Relaxed structures: Ga4TeSe2S

One point defect at a time was put into Ga4TeSe2S: Ga-on-S antisite; Ga-on-Se antisite (site 1 of 2). The perfect cell has 32 atoms. Its lattice was held, and the atoms relaxed.

Ga4TeSe2S (P3m1), relaxed in PBE+D3(BJ) (GPAW):
{"group": "P3m1", "cell": {"a": 3.816, "c": 15.966}, "sites": [["Ga", "1a", 0, 0, 0.1791], ["Ga", "1a", 0, 0, 0.3327], ["Ga", "1c", "2/3", "1/3", 0.6614], ["Ga", "1c", "2/3", "1/3", 0.8146], ["S", "1a", 0, 0, 0.5988], ["Se", "1c", "2/3", "1/3", 0.1056], ["Se", "1c", "2/3", "1/3", 0.4054], ["Te", "1a", 0, 0, 0.9023]]}

A neutral Ga-on-S antisite in Ga4TeSe2S (P3m1), 32-atom cell, spin-polarized, relaxed in PBE+D3(BJ) (GPAW):
{"group": "P3m1", "cell": {"a": 7.632, "c": 15.966}, "sites": [["Ga", "1a", 0, 0, 0.6595], ["Ga", "1a", 0, 0, 0.8136], ["Ga", "1c", "2/3", "1/3", 0.1794], ["Ga", "1c", "2/3", "1/3", 0.3327], ["Ga", "1c", "2/3", "1/3", 0.6066], ["Ga", "3d", 0.0097, 0.5049, 0.8113], ["Ga", "3d", 0.0182, 0.5091, 0.6563], ["Ga", "3d", 0.1668, 0.3335, 0.336], ["Ga", "3d", 0.1673, 0.3347, 0.1819], ["S", "3d", 0.1655, 0.331, 0.5937], ["Se", "1a", 0, 0, 0.1094], ["Se", "1a", 0, 0, 0.408], ["Se", "3d", 0.0011, 0.5006, 0.1074], ["Se", "3d", 0.5018, 0.0035, 0.4086], ["Te", "1c", "2/3", "1/3", 0.8944], ["Te", "3d", 0.1657, 0.3314, 0.9035]]}

A neutral Ga-on-Se antisite (site 1 of 2) in Ga4TeSe2S (P3m1), 32-atom cell, spin-polarized, relaxed in PBE+D3(BJ) (GPAW):
{"group": "P3m1", "cell": {"a": 7.632, "c": 15.966}, "sites": [["Ga", "1a", 0, 0, 0.3799], ["Ga", "1a", 0, 0, 0.6627], ["Ga", "1a", 0, 0, 0.8158], ["Ga", "1c", "2/3", "1/3", 0.1798], ["Ga", "1c", "2/3", "1/3", 0.3344], ["Ga", "3d", 0.0008, 0.5004, 0.6604], ["Ga", "3d", 0.0019, 0.501, 0.814], ["Ga", "3d", 0.1711, 0.3422, 0.1805], ["Ga", "3d", 0.1768, 0.3536, 0.3354], ["S", "1c", "2/3", "1/3", 0.599], ["S", "3d", 0.1652, 0.3303, 0.5976], ["Se", "1a", 0, 0, 0.1122], ["Se", "3d", 0.5014, 0.0027, 0.4106], ["Se", "3d", 0.5015, 0.003, 0.1042], ["Te", "1c", "2/3", "1/3", 0.9004], ["Te", "3d", 0.167, 0.3339, 0.9027]]}
